Monoclinic Hg4ZnSTe4 from first principles

This crystal was derived from Cd4ZnSTe4 (Cm; itself made from CdTe by substitution) by replacing Cd by Hg.

Method
The geometry is from r2SCAN (our DFT code, 500 eV cutoff) under symmetry constraints. Single-point runs followed with the hybrid HSE06 (VASP). Values from PBEsol (our DFT code) and the machine-learned potential MACE-MPA-0 follow a separate relaxation.

Computing times, on virtual CPUs of a shared Intel Xeon server
Method | k-points | One run
r2SCAN (our DFT code) | 6×6×6 | 3.1 min on 4 CPUs
PBEsol (our DFT code) | 6×6×6 | 3.2 min on 2 CPUs
SCAN+rVV10 (VASP) | 6×6×6 | not given
HSE06 (VASP) | 3×3×3 | not given
MACE-MPA-0 | n/a | under 1 s on 1 CPU
One run is the wall time to compute the 10-atom cell from scratch, at fixed geometry with those k-points, plus any analysis of its bands, orbitals and charges, which differs between methods.

Spin-orbit coupling is left out of the properties listed below, though the crystal holds Hg and Te. The formation energy's elemental references include the S8 molecule.

Structure
The crystal is monoclinic, Cm (No. 8), with a = 14.848 Å, b = 4.496 Å, c = 10.960 Å, β = 119.4°. Its sites are S 2a (0.6007, 0, 0.1648); Zn 2a (0.5976, 0, 0.3748); Hg 2a (0.0105, 0, 0.0315), 2a (0.2013, 0, 0.7814), 2a (0.4019, 0, 0.6044), 2a (0.7873, 0, 0.2054); Te 2a (0.7996, 0, 0.9527), 2a (0.0054, 0, 0.7684), 2a (0.1872, 0, 0.5168), 2a (0.4084, 0, 0.3497). Zn has 1 S at 2.32 and 3 Te at 2.68 to 2.69 Å.

Properties
Band gap (eV): r2SCAN gives 0.00, HSE06 gives 0.22, PBEsol gives 0.00
Formation energy (eV/atom): r2SCAN gives −0.277, PBEsol gives −0.208, MACE-MPA-0 gives −0.237
Volume per atom (Å³): r2SCAN gives 31.86, PBEsol gives 30.99, MACE-MPA-0 gives 33.34
Bulk modulus (GPa): MACE-MPA-0 gives 36

It has no band gap in r2SCAN.

Stability
At 0 K, r2SCAN finds no imaginary vibration at the zone centre.